Relaxed structures: ScPb2NbO6

In ScPb2NbO6, every Pb atom was replaced by Sr, Sn or Ba. Each began in the structure of ScPb2NbO6, and the atoms and the lattice relaxed within its symmetry.

ScSn2NbO6 (P4/mmm), unstable to distortion according to a learned potential, relaxed in PBEsol:
{"group": "P4/mmm", "cell": {"a": 4.022, "c": 8.098}, "sites": [["Nb", "1d", 0.5, 0.5, 0.5], ["O", "2e", 0, 0.5, 0.5], ["O", "2f", 0, 0.5, 0], ["O", "2h", 0.5, 0.5, 0.2584], ["Sc", "1c", 0.5, 0.5, 0], ["Sn", "2g", 0, 0, 0.2167]]}

ScBa2NbO6 (P4/mmm), held on the lattice of ScPb2NbO6, relaxed in PBEsol:
{"group": "P4/mmm", "cell": {"a": 4.04, "c": 8.13}, "sites": [["Ba", "2g", 0, 0, 0.2303], ["Nb", "1d", 0.5, 0.5, 0.5], ["O", "2e", 0, 0.5, 0.5], ["O", "2f", 0, 0.5, 0], ["O", "2h", 0.5, 0.5, 0.2632], ["Sc", "1c", 0.5, 0.5, 0]]}
